Relaxed structures: As4Se5

Hydrostatic pressure was applied to As4Se5. The atoms and the lattice relaxed at each pressure.

As4Se5 (P21/m), relaxed in r2SCAN+D3(BJ) (our DFT code):
{"group": "P2_1/m", "cell": {"a": 7.48, "b": 8.24, "c": 8.301, "beta": 101.26}, "sites": [["As", "2e", 0.0339, 0.75, 0.4541], ["As", "2e", 0.2975, 0.25, 0.5228], ["As", "4f", 0.2466, 0.5007, 0.8997], ["Se", "2e", 0.2944, 0.25, 0.0527], ["Se", "4f", 0.0504, 0.5276, 0.2689], ["Se", "4f", 0.4169, 0.0214, 0.6856]]}

As4Se5 (P21/m), relaxed in LDA (CP2K):
{"group": "P2_1/m", "cell": {"a": 7.425, "b": 7.908, "c": 7.876, "beta": 102.4}, "sites": [["As", "2e", 0.0275, 0.75, 0.4843], ["As", "2e", 0.3103, 0.25, 0.5182], ["As", "4f", 0.2443, 0.516, 0.9141], ["Se", "2e", 0.2969, 0.25, 0.0708], ["Se", "4f", 0.0551, 0.5223, 0.2745], ["Se", "4f", 0.4218, 0.0061, 0.6924]]}

As4Se5 (P21/m), at 1.5 GPa, relaxed in r2SCAN+D3(BJ) (our DFT code):
{"group": "P2_1/m", "cell": {"a": 7.288, "b": 7.988, "c": 8.146, "beta": 101.17}, "sites": [["As", "2e", 0.0368, 0.75, 0.4594], ["As", "2e", 0.302, 0.25, 0.5208], ["As", "4f", 0.2469, 0.5099, 0.9034], ["Se", "2e", 0.2956, 0.25, 0.0564], ["Se", "4f", 0.0565, 0.5231, 0.268], ["Se", "4f", 0.4232, 0.0144, 0.6869]]}

As4Se5 (P21/m), at 1.5 GPa, relaxed in rVV10 (our DFT code):
{"group": "P2_1/m", "cell": {"a": 7.379, "b": 7.976, "c": 8.256, "beta": 100.91}, "sites": [["As", "2e", 0.0387, 0.75, 0.4599], ["As", "2e", 0.3047, 0.25, 0.5203], ["As", "4f", 0.2479, 0.5187, 0.9074], ["Se", "2e", 0.3005, 0.25, 0.0595], ["Se", "4f", 0.0595, 0.5179, 0.2642], ["Se", "4f", 0.4259, 0.0068, 0.6873]]}

As4Se5 (P21/m), at 1.5 GPa, relaxed in HSE06+D3(BJ) (our DFT code):
{"group": "P2_1/m", "cell": {"a": 7.149, "b": 7.832, "c": 7.94, "beta": 101.45}, "sites": [["As", "2e", 0.0393, 0.75, 0.4677], ["As", "2e", 0.3035, 0.25, 0.5165], ["As", "4f", 0.2463, 0.5148, 0.9066], ["Se", "2e", 0.2968, 0.25, 0.0604], ["Se", "4f", 0.0612, 0.5225, 0.2693], ["Se", "4f", 0.4262, 0.0112, 0.6874]]}

As4Se5 (P21/m), at 1.5 GPa, relaxed in LDA (CP2K):
{"group": "P2_1/m", "cell": {"a": 7.252, "b": 7.753, "c": 7.781, "beta": 102.11}, "sites": [["As", "2e", 0.0316, 0.75, 0.4847], ["As", "2e", 0.3122, 0.25, 0.5162], ["As", "4f", 0.2459, 0.5238, 0.9172], ["Se", "2e", 0.3023, 0.25, 0.0709], ["Se", "4f", 0.0599, 0.5196, 0.2712], ["Se", "4f", 0.4263, 0.0011, 0.6914]]}

As4Se5 (P21/m), at 3 GPa, relaxed in r2SCAN+D3(BJ) (our DFT code):
{"group": "P2_1/m", "cell": {"a": 7.171, "b": 7.835, "c": 8.032, "beta": 101.2}, "sites": [["As", "2e", 0.0389, 0.75, 0.4636], ["As", "2e", 0.3042, 0.25, 0.5191], ["As", "4f", 0.2471, 0.5159, 0.906], ["Se", "2e", 0.2969, 0.25, 0.0585], ["Se", "4f", 0.0604, 0.5209, 0.2674], ["Se", "4f", 0.4265, 0.0101, 0.6875]]}

As4Se5 (P21/m), at 3 GPa, relaxed in rVV10 (our DFT code):
{"group": "P2_1/m", "cell": {"a": 7.261, "b": 7.851, "c": 8.153, "beta": 100.94}, "sites": [["As", "2e", 0.0419, 0.75, 0.4629], ["As", "2e", 0.3054, 0.25, 0.5184], ["As", "4f", 0.2482, 0.524, 0.9096], ["Se", "2e", 0.3028, 0.25, 0.0604], ["Se", "4f", 0.0635, 0.5163, 0.2632], ["Se", "4f", 0.4285, 0.0033, 0.6871]]}

As4Se5 (P21/m), at 3 GPa, relaxed in HSE06+D3(BJ) (our DFT code):
{"group": "P2_1/m", "cell": {"a": 7.05, "b": 7.707, "c": 7.837, "beta": 101.47}, "sites": [["As", "2e", 0.0413, 0.75, 0.4704], ["As", "2e", 0.3048, 0.25, 0.5147], ["As", "4f", 0.2474, 0.5202, 0.9094], ["Se", "2e", 0.2994, 0.25, 0.0621], ["Se", "4f", 0.064, 0.5208, 0.2678], ["Se", "4f", 0.4291, 0.0078, 0.6875]]}

As4Se5 (P21/m), at 3 GPa, relaxed in LDA (CP2K):
{"group": "P2_1/m", "cell": {"a": 7.136, "b": 7.647, "c": 7.7, "beta": 102.01}, "sites": [["As", "2e", 0.0352, 0.75, 0.4848], ["As", "2e", 0.3123, 0.25, 0.5147], ["As", "4f", 0.247, 0.5298, 0.92], ["Se", "2e", 0.3069, 0.25, 0.0704], ["Se", "4f", 0.0635, 0.5179, 0.2686], ["Se", "4f", 0.4284, 0.5024, 0.6906]]}

As4Se5 (P21/m), at 6 GPa, relaxed in r2SCAN+D3(BJ) (our DFT code):
{"group": "P2_1/m", "cell": {"a": 7.015, "b": 7.64, "c": 7.854, "beta": 101.32}, "sites": [["As", "2e", 0.0421, 0.75, 0.4696], ["As", "2e", 0.3062, 0.25, 0.5164], ["As", "4f", 0.2475, 0.5245, 0.9103], ["Se", "2e", 0.2999, 0.25, 0.0609], ["Se", "4f", 0.0655, 0.5187, 0.2661], ["Se", "4f", 0.4303, 0.0046, 0.6881]]}

As4Se5 (P21/m), at 6 GPa, relaxed in rVV10 (our DFT code):
{"group": "P2_1/m", "cell": {"a": 7.101, "b": 7.686, "c": 7.975, "beta": 101.11}, "sites": [["As", "2e", 0.0464, 0.75, 0.468], ["As", "2e", 0.3059, 0.25, 0.5155], ["As", "4f", 0.2485, 0.5321, 0.9137], ["Se", "2e", 0.3067, 0.25, 0.0613], ["Se", "4f", 0.0689, 0.5151, 0.2617], ["Se", "4f", 0.4313, 0.5012, 0.6871]]}

As4Se5 (P21/m), at 6 GPa, relaxed in HSE06+D3(BJ) (our DFT code):
{"group": "P2_1/m", "cell": {"a": 6.909, "b": 7.537, "c": 7.676, "beta": 101.55}, "sites": [["As", "2e", 0.0451, 0.75, 0.4745], ["As", "2e", 0.3054, 0.25, 0.5116], ["As", "4f", 0.2487, 0.5285, 0.9137], ["Se", "2e", 0.3041, 0.25, 0.0637], ["Se", "4f", 0.0682, 0.519, 0.2653], ["Se", "4f", 0.4322, 0.0031, 0.6874]]}

As4Se5 (P21/m), at 6 GPa, relaxed in LDA (CP2K):
{"group": "P2_1/m", "cell": {"a": 6.989, "b": 7.487, "c": 7.513, "beta": 102.18}, "sites": [["As", "2e", 0.0398, 0.75, 0.4837], ["As", "2e", 0.3125, 0.25, 0.5155], ["As", "4f", 0.2473, 0.545, 0.9279], ["Se", "2e", 0.316, 0.25, 0.065], ["Se", "4f", 0.0692, 0.5146, 0.2635], ["Se", "4f", 0.4296, 0.5109, 0.6902]]}
